Relaxed structures: MgCdZn2Te4

In MgCdZn2Te4, every Cd atom was replaced by Hg or Pb. Each began in the structure of MgCdZn2Te4, and the atoms and the lattice relaxed within its symmetry.

MgCdZn2Te4 (P-4m2), relaxed in PBE+D3(BJ) (VASP):
{"group": "P-4m2", "cell": {"a": 4.423, "c": 12.642}, "sites": [["Cd", "1b", 0.5, 0.5, 0], ["Mg", "1c", 0.5, 0.5, 0.5], ["Te", "2g", 0, 0.5, 0.1364], ["Te", "2g", 0, 0.5, 0.6306], ["Zn", "2e", 0, 0, 0.2524]]}

MgCdZn2Te4 (P-4m2), relaxed in PBE+D3 (SIESTA):
{"group": "P-4m2", "cell": {"a": 4.43, "c": 12.635}, "sites": [["Cd", "1b", 0.5, 0.5, 0], ["Mg", "1c", 0.5, 0.5, 0.5], ["Te", "2g", 0, 0.5, 0.136], ["Te", "2g", 0, 0.5, 0.6314], ["Zn", "2e", 0, 0, 0.2523]]}

MgHgZn2Te4 (P-4m2), relaxed in PBE+D3(BJ) (VASP):
{"group": "P-4m2", "cell": {"a": 4.431, "c": 12.637}, "sites": [["Hg", "1b", 0.5, 0.5, 0], ["Mg", "1c", 0.5, 0.5, 0.5], ["Te", "2g", 0, 0.5, 0.1374], ["Te", "2g", 0, 0.5, 0.6304], ["Zn", "2e", 0, 0, 0.2527]]}

MgHgZn2Te4 (P-4m2), relaxed in PBE+D3 (SIESTA):
{"group": "P-4m2", "cell": {"a": 4.431, "c": 12.606}, "sites": [["Hg", "1b", 0.5, 0.5, 0], ["Mg", "1c", 0.5, 0.5, 0.5], ["Te", "2g", 0, 0.5, 0.1359], ["Te", "2g", 0, 0.5, 0.6316], ["Zn", "2e", 0, 0, 0.2525]]}

MgPbZn2Te4 (P-4m2), unstable to distortion according to a learned potential, relaxed in PBE (our DFT code):
{"group": "P-4m2", "cell": {"a": 4.536, "c": 13.604}, "sites": [["Mg", "1c", 0.5, 0.5, 0.5], ["Pb", "1b", 0.5, 0.5, 0], ["Te", "2g", 0, 0.5, 0.1609], ["Te", "2g", 0, 0.5, 0.622], ["Zn", "2e", 0, 0, 0.2691]]}

MgPbZn2Te4 (P-4m2), unstable to distortion according to a learned potential, relaxed in PBE+D3(BJ) (VASP):
{"group": "P-4m2", "cell": {"a": 4.454, "c": 13.534}, "sites": [["Mg", "1c", 0.5, 0.5, 0.5], ["Pb", "1b", 0.5, 0.5, 0], ["Te", "2g", 0, 0.5, 0.1628], ["Te", "2g", 0, 0.5, 0.6211], ["Zn", "2e", 0, 0, 0.2705]]}

MgPbZn2Te4 (P-4m2), unstable to distortion according to a learned potential, relaxed in PBE+D3 (SIESTA):
{"group": "P-4m2", "cell": {"a": 4.483, "c": 13.447}, "sites": [["Mg", "1c", 0.5, 0.5, 0.5], ["Pb", "1b", 0.5, 0.5, 0], ["Te", "2g", 0, 0.5, 0.163], ["Te", "2g", 0, 0.5, 0.6217], ["Zn", "2e", 0, 0, 0.2704]]}

MgPbZn2Te4 (P-4m2), held on the lattice of MgCdZn2Te4, relaxed in r2SCAN (our DFT code):
{"group": "P-4m2", "cell": {"a": 4.449, "c": 12.72}, "sites": [["Mg", "1c", 0.5, 0.5, 0.5], ["Pb", "1b", 0.5, 0.5, 0], ["Te", "2g", 0, 0.5, 0.1637], ["Te", "2g", 0, 0.5, 0.6211], ["Zn", "2e", 0, 0, 0.271]]}

MgPbZn2Te4 (P-4m2), held on the lattice of MgCdZn2Te4, relaxed in PBE (our DFT code):
{"group": "P-4m2", "cell": {"a": 4.493, "c": 12.823}, "sites": [["Mg", "1c", 0.5, 0.5, 0.5], ["Pb", "1b", 0.5, 0.5, 0], ["Te", "2g", 0, 0.5, 0.163], ["Te", "2g", 0, 0.5, 0.621], ["Zn", "2e", 0, 0, 0.2707]]}

MgPbZn2Te4 (P-4m2), held on the lattice of MgCdZn2Te4, relaxed in PBE+D3(BJ) (VASP):
{"group": "P-4m2", "cell": {"a": 4.424, "c": 12.636}, "sites": [["Mg", "1c", 0.5, 0.5, 0.5], ["Pb", "1b", 0.5, 0.5, 0], ["Te", "2g", 0, 0.5, 0.1644], ["Te", "2g", 0, 0.5, 0.62], ["Zn", "2e", 0, 0, 0.272]]}

MgPbZn2Te4 (P-4m2), held on the lattice of MgCdZn2Te4, relaxed in PBE+D3 (SIESTA):
{"group": "P-4m2", "cell": {"a": 4.431, "c": 12.632}, "sites": [["Mg", "1c", 0.5, 0.5, 0.5], ["Pb", "1b", 0.5, 0.5, 0], ["Te", "2g", 0, 0.5, 0.1645], ["Te", "2g", 0, 0.5, 0.6202], ["Zn", "2e", 0, 0, 0.272]]}
